Relaxed structures: TaSe2

One point defect at a time was put into a sheet of TaSe2: Se vacancy; Ta vacancy. The perfect cell has 36 atoms. Its lattice was held, and the atoms relaxed.

A neutral Se vacancy in a sheet of TaSe2, 36-atom cell, relaxed in PBE (VASP):
35
Lattice="0 12.0299 0 -10.4182 -6.015 0 0 0 16.4005" pbc="T T F"
Se -8.64 -0.968 6.438
Se -3.524 2.023 6.438
Se -8.672 4.959 6.438
Se -1.778 5.047 6.438
Se -6.894 8.038 6.438
Se -1.746 10.974 6.438
Se -5.245 -1.023 6.488
Se -6.945 2.005 6.548
Se -5.174 4.992 6.488
Se -3.473 8.02 6.548
Se 0 8.061 6.488
Se 0 2.005 7.401
Ta -2.094 0.796 8.145
Ta 0 4.423 8.145
Ta -8.324 6.811 8.145
Ta -6.96 -2.013 8.174
Ta -3.517 -1.963 8.185
Ta -5.195 0.943 8.185
Ta -8.74 1.02 8.185
Ta -3.458 4.002 8.174
Ta -6.902 4.052 8.185
Ta -5.224 6.958 8.185
Ta -1.678 7.034 8.185
Ta 0 10.042 8.174
Se -6.945 2.005 9.827
Se -3.473 8.02 9.827
Se -6.944 -3.992 9.898
Se -8.666 -1.011 9.898
Se -5.248 -1.025 9.877
Se -3.474 2.023 9.898
Se -8.697 5.003 9.898
Se -5.17 4.99 9.877
Se -1.752 5.004 9.898
Se 0 8.065 9.877
Se -1.721 11.018 9.898

A neutral Ta vacancy in a sheet of TaSe2, 36-atom cell, relaxed in PBE (VASP):
35
Lattice="0 12.0299 0 -10.4182 -6.015 0 0 0 16.4005" pbc="T T F"
Se -6.882 -3.973 6.434
Se -0.064 2.042 6.434
Se -8.682 4.939 6.434
Se -5.192 -0.988 6.522
Se -6.942 1.983 6.522
Se -3.494 2.013 6.522
Se -1.754 5.027 6.522
Se -3.452 8.028 6.522
Se -0.004 7.998 6.522
Se -8.682 -1.061 6.587
Se -1.686 -0.973 6.587
Se -5.26 5.042 6.587
Ta -6.871 -2.126 8.2
Ta -3.502 -2.022 8.2
Ta -8.682 1.037 8.2
Ta -5.209 1.002 8.2
Ta -1.669 1.127 8.2
Ta -0.074 3.889 8.2
Ta -10.276 4.006 8.2
Ta -7.087 4.006 8.2
Ta -3.443 3.993 8.2
Ta -1.736 7.017 8.2
Ta -5.276 7.142 8.2
Se -8.682 -1.061 9.814
Se -1.686 -0.973 9.814
Se -5.26 5.042 9.814
Se -5.192 -0.988 9.879
Se -6.942 1.983 9.879
Se -3.494 2.013 9.879
Se -1.754 5.027 9.879
Se -3.452 8.028 9.879
Se -0.004 7.998 9.879
Se -6.882 -3.973 9.967
Se -0.064 2.042 9.967
Se -8.682 4.939 9.967
